Relaxed structures: Cu9ZnGa2

One point defect at a time was put into Cu9ZnGa2: Cu vacancy (site 4 of 4); Zn-on-Ga antisite; H interstitial. The perfect cell has 48 atoms. Its lattice was held, and the atoms relaxed.

Cu9ZnGa2 (P4/mmm), relaxed in r2SCAN+rVV10:
{"group": "P4/mmm", "cell": {"a": 3.618, "c": 10.927}, "sites": [["Cu", "1a", 0, 0, 0], ["Cu", "2e", 0, 0.5, 0.5], ["Cu", "2g", 0, 0, 0.3331], ["Cu", "4i", 0, 0.5, 0.166], ["Ga", "2h", 0.5, 0.5, 0.3327], ["Zn", "1c", 0.5, 0.5, 0]]}

A neutral Cu vacancy (site 4 of 4) in Cu9ZnGa2 (P4/mmm), 48-atom cell, relaxed in r2SCAN:
{"group": "Imm2", "cell": {"a": 7.265, "b": 7.265, "c": 21.947}, "sites": [["Cu", "2a", 0, 0, 0.1683], ["Cu", "2a", 0, 0, 0.4985], ["Cu", "2a", 0, 0, 0.6673], ["Cu", "2a", 0, 0, 0.8334], ["Cu", "2a", 0, 0, 0.9994], ["Cu", "2b", 0, 0.5, 0.0011], ["Cu", "2b", 0, 0.5, 0.1671], ["Cu", "2b", 0, 0.5, 0.3329], ["Cu", "2b", 0, 0.5, 0.4996], ["Cu", "2b", 0, 0.5, 0.6657], ["Cu", "2b", 0, 0.5, 0.8328], ["Cu", "4c", 0.2484, 0, 0.0834], ["Cu", "4c", 0.2488, 0, 0.5837], ["Cu", "4c", 0.2488, 0.5, 0.7503], ["Cu", "4c", 0.2489, 0.5, 0.4163], ["Cu", "4c", 0.249, 0.5, 0.2506], ["Cu", "4c", 0.2497, 0, 0.4159], ["Cu", "8e", 0.2493, 0.2478, 0.3331], ["Cu", "8e", 0.2495, 0.2498, 0.4996], ["Cu", "8e", 0.2496, 0.2499, 0.1676], ["Ga", "4d", 0, 0.2445, 0.4139], ["Ga", "4d", 0, 0.2493, 0.0839], ["Ga", "4d", 0, 0.2496, 0.5833], ["Ga", "4d", 0, 0.2521, 0.9162], ["Zn", "4d", 0, 0.2443, 0.2521], ["Zn", "4d", 0, 0.2501, 0.7503]]}

A neutral Cu vacancy (site 4 of 4) in Cu9ZnGa2 (P4/mmm), 48-atom cell, relaxed in PBEsol:
{"group": "Imm2", "cell": {"a": 7.239, "b": 7.239, "c": 21.869}, "sites": [["Cu", "2a", 0, 0, 0.1683], ["Cu", "2a", 0, 0, 0.4985], ["Cu", "2a", 0, 0, 0.6673], ["Cu", "2a", 0, 0, 0.8334], ["Cu", "2a", 0, 0, 0.9995], ["Cu", "2b", 0, 0.5, 0.0011], ["Cu", "2b", 0, 0.5, 0.1673], ["Cu", "2b", 0, 0.5, 0.3329], ["Cu", "2b", 0, 0.5, 0.4995], ["Cu", "2b", 0, 0.5, 0.6658], ["Cu", "2b", 0, 0.5, 0.8328], ["Cu", "4c", 0.2485, 0, 0.0834], ["Cu", "4c", 0.2486, 0.5, 0.4162], ["Cu", "4c", 0.2488, 0, 0.5837], ["Cu", "4c", 0.2488, 0.5, 0.7504], ["Cu", "4c", 0.2489, 0.5, 0.2506], ["Cu", "4c", 0.2499, 0.5, 0.9159], ["Cu", "8e", 0.2494, 0.2499, 0.4995], ["Cu", "8e", 0.2495, 0.2478, 0.3331], ["Cu", "8e", 0.2495, 0.2499, 0.1677], ["Ga", "4d", 0, 0.2436, 0.4136], ["Ga", "4d", 0, 0.2495, 0.084], ["Ga", "4d", 0, 0.2497, 0.5834], ["Ga", "4d", 0, 0.2516, 0.9162], ["Zn", "4d", 0, 0.2439, 0.2522], ["Zn", "4d", 0, 0.25, 0.7503]]}

A neutral Zn-on-Ga antisite in Cu9ZnGa2 (P4/mmm), 48-atom cell, relaxed in r2SCAN:
{"group": "I4mm", "cell": {"a": 7.265, "c": 21.947}, "sites": [["Cu", "8c", 0.2497, 0.2497, 0.4165], ["Cu", "8c", 0.2499, 0.2499, 0.0835], ["Cu", "8c", 0.25, 0.25, 0.75], ["Cu", "8d", 0, 0.2497, 0.1671], ["Cu", "8d", 0, 0.2498, 0.833], ["Cu", "8d", 0, 0.2498, 0.6668], ["Cu", "8d", 0, 0.2498, 0.0001], ["Cu", "8d", 0, 0.25, 0.3333], ["Cu", "8d", 0, 0.25, 0.4998], ["Ga", "2a", 0, 0, 0.0837], ["Ga", "2a", 0, 0, 0.5829], ["Ga", "2a", 0, 0, 0.9165], ["Ga", "4b", 0, 0.5, 0.0837], ["Ga", "4b", 0, 0.5, 0.4165], ["Zn", "2a", 0, 0, 0.2506], ["Zn", "2a", 0, 0, 0.4164], ["Zn", "2a", 0, 0, 0.7497], ["Zn", "4b", 0, 0.5, 0.2499]]}

A neutral Zn-on-Ga antisite in Cu9ZnGa2 (P4/mmm), 48-atom cell, relaxed in PBEsol:
{"group": "I4mm", "cell": {"a": 7.239, "c": 21.869}, "sites": [["Cu", "8c", 0.2496, 0.2496, 0.4165], ["Cu", "8c", 0.2499, 0.2499, 0.0834], ["Cu", "8c", 0.25, 0.25, 0.75], ["Cu", "8d", 0, 0.2498, 0.1671], ["Cu", "8d", 0, 0.2498, 0.8329], ["Cu", "8d", 0, 0.2499, 0.0001], ["Cu", "8d", 0, 0.2499, 0.6668], ["Cu", "8d", 0, 0.2499, 0.3332], ["Cu", "8d", 0, 0.2499, 0.4998], ["Ga", "2a", 0, 0, 0.0838], ["Ga", "2a", 0, 0, 0.583], ["Ga", "2a", 0, 0, 0.9164], ["Ga", "4b", 0, 0.5, 0.0837], ["Ga", "4b", 0, 0.5, 0.4164], ["Zn", "2a", 0, 0, 0.2506], ["Zn", "2a", 0, 0, 0.4164], ["Zn", "2a", 0, 0, 0.7498], ["Zn", "4b", 0, 0.5, 0.25]]}

A neutral H interstitial in Cu9ZnGa2 (P4/mmm), 48-atom cell, relaxed in r2SCAN:
{"group": "I4/mmm", "cell": {"a": 7.265, "c": 21.947}, "sites": [["Cu", "4d", 0, 0.5, 0.25], ["Cu", "4e", 0, 0, 0.0855], ["Cu", "4e", 0, 0, 0.2498], ["Cu", "4e", 0, 0, 0.416], ["Cu", "8g", 0, 0.5, 0.084], ["Cu", "8i", 0, 0.2559, 0], ["Cu", "8j", 0, 0.249, 0.5], ["Cu", "16n", 0, 0.2498, 0.3325], ["Cu", "16n", 0, 0.2504, 0.1671], ["Ga", "16m", 0.248, 0.248, 0.4155], ["H", "2a", 0, 0, 0], ["Zn", "8f", 0.25, 0.25, 0.25]]}

A neutral H interstitial in Cu9ZnGa2 (P4/mmm), 48-atom cell, relaxed in PBEsol:
{"group": "I4/mmm", "cell": {"a": 7.239, "c": 21.869}, "sites": [["Cu", "4d", 0, 0.5, 0.25], ["Cu", "4e", 0, 0, 0.0855], ["Cu", "4e", 0, 0, 0.2498], ["Cu", "4e", 0, 0, 0.416], ["Cu", "8g", 0, 0.5, 0.084], ["Cu", "8i", 0, 0.2559, 0], ["Cu", "8j", 0, 0.249, 0.5], ["Cu", "16n", 0, 0.2498, 0.3325], ["Cu", "16n", 0, 0.2504, 0.1672], ["Ga", "16m", 0.2482, 0.2482, 0.4155], ["H", "2a", 0, 0, 0], ["Zn", "8f", 0.25, 0.25, 0.25]]}

A neutral H interstitial in Cu9ZnGa2 (P4/mmm), 48-atom cell, relaxed in r2SCAN+rVV10:
{"group": "I4/mmm", "cell": {"a": 7.235, "c": 21.853}, "sites": [["Cu", "4d", 0, 0.5, 0.25], ["Cu", "4e", 0, 0, 0.0855], ["Cu", "4e", 0, 0, 0.2498], ["Cu", "4e", 0, 0, 0.416], ["Cu", "8g", 0, 0.5, 0.084], ["Cu", "8i", 0, 0.256, 0], ["Cu", "8j", 0, 0.249, 0.5], ["Cu", "16n", 0, 0.2498, 0.3325], ["Cu", "16n", 0, 0.2504, 0.1672], ["Ga", "16m", 0.2481, 0.2481, 0.4155], ["H", "2a", 0, 0, 0], ["Zn", "8f", 0.25, 0.25, 0.25]]}
